Hexagonal W2Ru3Al3 from first principles

W2Ru3Al3 was modelled from W2Ru3Ir3 (P-6m2) by replacing Ir by Al.

The geometry is from r2SCAN (our DFT code, 500 eV cutoff) under symmetry constraints. Values from PBEsol (our DFT code) follow a separate relaxation.

Computing times, on virtual CPUs of a shared AMD EPYC server
Method | k-points | One run
r2SCAN (our DFT code) | 8×8×9 | 44 s on 1 CPU
PBEsol (our DFT code) | 8×8×9 | 31 s on 1 CPU
MS2 (VASP) | 8×8×9 | not given
HSE06 (our DFT code) | 7×7×7 | 54 s on 6 CPUs
PBEsol+DMFT (w2dynamics) | 12×10×10 | not given
One run is the wall time to compute the 8-atom cell from scratch, at fixed geometry with those k-points, plus any analysis of its bands, orbitals and charges, which differs between methods. DMFT's k-points and times are for primitive cells, which can have fewer atoms, and one run covers its bands and all the iterations of its loop.

The resistivity is only the part that phonons cause in a perfect, ordered crystal, by the Boltzmann equation with harmonic phonons and no thermal expansion. In tests, half of 74 compounds measured 1.1 to 2 times r2SCAN's value, or 1.2 to 2.1 times PBEsol's, in part from their defects. A quarter measured more, carbides often several times as much, and a few about a third less than was computed. Spin-orbit coupling is left out, and can matter with W: in tests with Ta, W, Re, Ir and Pt, leaving it out put the resistivity 4 to 36% low. With a mean free path under about 3 nm a real metal's resistivity begins to saturate. That is left out, and may be why PBEsol puts titanium's and vanadium's about 25% high. The mean over directions is the inverse of the mean conductivity, and is near a polycrystal's value. The density of states is a broadened average over interpolated bands, and can be 20% or more from the value at the Fermi level itself.

Property | Method and value
Volume per atom (Å³) | r2SCAN gives 14.42, PBEsol gives 14.28
Resistivity from phonons at 300 K (mean over directions), in μΩ cm | PBEsol gives 56.4
Bulk modulus (GPa) | PBEsol gives 232
Density of states at E_F (states/eV per atom) | r2SCAN gives 0.59, PBEsol gives 0.64

It has no band gap in r2SCAN, and the states at the Fermi level are mainly Ru d and W d. It has none in HSE06 either. With 11×11×12 k-points in place of 8×8×9, r2SCAN gives a density of states at E_F of 0.65 states/eV per atom. Dynamical mean-field theory (PBEsol+DMFT in w2dynamics; U = 4.7 eV and J = 0.62 eV on Ru d) describes the paramagnet at 600 K. Such results depend on U and J. The paramagnet is a Fermi liquid. It has a mass enhancement of 1.1 and no large unscreened d moment.

At 0 K, r2SCAN finds an imaginary vibration in a supercell of 96 atoms, which may only come from too few k-points, though PBEsol finds no imaginary vibration in a supercell of 96 atoms.

The crystal is hexagonal (P-6m2). Its primitive cell in extended XYZ format, in Å:
8
Lattice="5.6005 0 0 -2.8003 4.8502 0 0 0 4.2461" pbc="T T T"
Ru 1.373 2.441 0
Ru -1.373 2.441 0
Ru 0 4.819 0
W 0 0 0
W 0 3.233 2.123
Al 4.169 0.826 2.123
Al 1.431 0.826 2.123
Al 2.8 3.198 2.123